Trigonal ZrSn3S8 from first principles

The starting structure is that of SnS2 (Fd-3m), with 1/4 of the Sn replaced by Zr in one ordered arrangement.

Method
Structure relaxed by PBEsol in the program GPAW. Also run on that structure: the hybrid PBE0@PBE (GPAW). Relaxed separately: the machine-learned potential PET-OMAD-S+D3(BJ).

Computing times, on virtual CPUs of a shared server
Method | k-points | One run
PBEsol (GPAW) | 4×4×4 | 3.3 min on 4 CPUs
GLLB-SC (GPAW) | 4×4×4 | 4.1 min on 2 CPUs
PBE0@PBE (GPAW) | 3×3×3 | 5.3 min on 4 CPUs
PET-OMAD-S+D3(BJ) | n/a | under 1 s on 1 CPU
One run is the wall time to compute the 12-atom cell from scratch, at fixed geometry with those k-points, plus any analysis of its bands, orbitals and charges, which differs between methods.

The formation energy's elemental references include the S8 molecule. In PBEsol, the valence edge lies off the points of symmetry and was only roughly located, which at times puts the hole mass 10% or more off.

Structure
The crystal is trigonal (R-3m). Its primitive cell in POSCAR format:
ZrSn3S8
1.0
0 -4.2253 5.9614
3.6592 2.1127 5.9614
-3.6592 2.1127 5.9614
S Zr Sn
8 1 3
Direct
0.7487 0.7487 0.2531
0.7478 0.7478 0.7478
0.7487 0.2531 0.7487
0.2531 0.7487 0.7487
0.2513 0.2513 0.7469
0.2522 0.2522 0.2522
0.2513 0.7469 0.2513
0.7469 0.2513 0.2513
0.5 0.5 0.5
0.5 0.5 0
0.5 0 0.5
0 0.5 0.5

Properties
Band gap (eV): PBEsol gives 0.56, PBE0@PBE gives 2.18
Formation energy (eV/atom): PBEsol gives −0.681, PET-OMAD-S+D3(BJ) gives −0.813
Volume per atom (Å³): PBEsol gives 23.04, PET-OMAD-S+D3(BJ) gives 21.70
Bulk modulus (GPa): PET-OMAD-S+D3(BJ) gives 45
Harmonic-mean electron mass (m_e): PBEsol gives 0.432
Harmonic-mean hole mass (m_e): PBEsol gives 0.86

In PBEsol the gap is indirect; the valence edge is mainly S p; the conduction edge is mainly Sn s and S p.

Stability
At 0 K, PET-OMAD-S+D3(BJ) finds no imaginary vibration at the zone centre.